Crystal record: TlLiTi4O8 (F-43m)

TlLiTi4O8 was modelled from KLiTi4O8 (F-43m; itself made from LiTi2O4 by substitution) by replacing K by Tl.

How was it computed?
PBE: plane-wave DFT (VASP), gave the structure
MACE-MPA-0: machine-learned potential, relaxed for itself
r2SCAN: meta-GGA DFT (VASP), at the PBE geometry

Computing times, on virtual CPUs of a shared server
Method | k-points | One run
PBE (VASP) | 6×6×6 | 4 min on 2 CPUs
r2SCAN (VASP) | 6×6×6 | 4.5 min on 4 CPUs
MACE-MPA-0 | n/a | under 1 s on 1 CPU
One run is the wall time to compute the 14-atom cell from scratch, at fixed geometry with those k-points, plus any analysis of its bands, orbitals and charges, which differs between methods.

The density of states is a broadened average over interpolated bands, and can be 20% or more from the value at the Fermi level itself. PBE often misses the gap of magnetic compounds like this one. The spins were started parallel, and another order may lie lower.

What does the calculation predict?
Property | Method and value
Formation energy (eV/atom) | PBE gives −2.516, MACE-MPA-0 gives −2.653
Spin moment per atom (μB) | PBE gives 0.06, r2SCAN gives 0.13
Volume per atom (Å³) | PBE gives 12.36, MACE-MPA-0 gives 12.24
Bulk modulus (GPa) | MACE-MPA-0 gives 117
Density of states within 0.4 eV of E_F (states/eV per atom) | PBE gives 0.39, r2SCAN gives 0.33

It has no band gap in PBE, and the states at the Fermi level are mainly Ti d.

What is known of its stability?
At 0 K, MACE-MPA-0 finds no imaginary vibration at the zone centre.

Where are the atoms?
data_TlLiTi4O8
_symmetry_space_group_name_H-M 'F-43m'
_symmetry_Int_Tables_number 216
_cell_length_a 8.846
_cell_length_b 8.846
_cell_length_c 8.846
_cell_angle_alpha 90
_cell_angle_beta 90
_cell_angle_gamma 90
loop_
_atom_site_label
_atom_site_fract_x
_atom_site_fract_y
_atom_site_fract_z
Li1 0 0 0
O1 0.0997 0.0997 0.5997
O2 0.141 0.141 0.141
Tl1 0.25 0.25 0.75
Ti1 0.1261 0.1261 0.3739